CaLaScO4 (I4mm)

This crystal was modelled from SrLaInO4 (I4mm; itself made from SrLaAlO4 by substitution) by replacing Sr by Ca, then replacing In by Sc.

Method
Structure relaxed by PBE in the program Quantum ESPRESSO. Relaxed separately: the machine-learned potential MACE-MPA-0.

Computing times, on virtual CPUs of a shared server
Method | k-points | One run
PBE (Quantum ESPRESSO) | 6×6×6 | 4 min on 2 CPUs
MACE-MPA-0 | n/a | under 1 s on 1 CPU
One run is the wall time to compute the 7-atom cell from scratch, at fixed geometry with those k-points, plus any analysis of its bands, orbitals and charges, which differs between methods.

A machine-learned potential finds that this structure, once disturbed, distorts and gains at least 73 meV per atom.

Structure
The crystal is tetragonal (I4mm). Its primitive cell in POSCAR format:
CaLaScO4
1.0
0 -4.0334 0
-4.0334 0 0
2.0167 -2.0167 -6.1563
O Ca Sc La
4 1 1 1
Direct
0.8238 0.1762 0.3525
0.1758 0.8242 0.6485
0.9949 0.5051 0.0102
0.4949 0.0051 0.0102
0.6456 0.3544 0.7089
0.0067 0.9933 0.9866
0.3584 0.6416 0.2831

Sc has 6 O at 2.02 to 2.25 Å.

Properties
Method | Band gap (eV) | Formation energy (eV/atom) | Volume per atom (Å³)
PBE | 3.50 | −3.228 | 14.31
MACE-MPA-0 | n/a | −3.406 | 14.34

In PBE the gap is nearly direct; the valence edge is mainly O p; the conduction edge is mainly La d, La f and Ca d.

Stability
At 0 K, MACE-MPA-0 finds it unstable, with imaginary vibration at the zone centre (down to 105i cm⁻¹).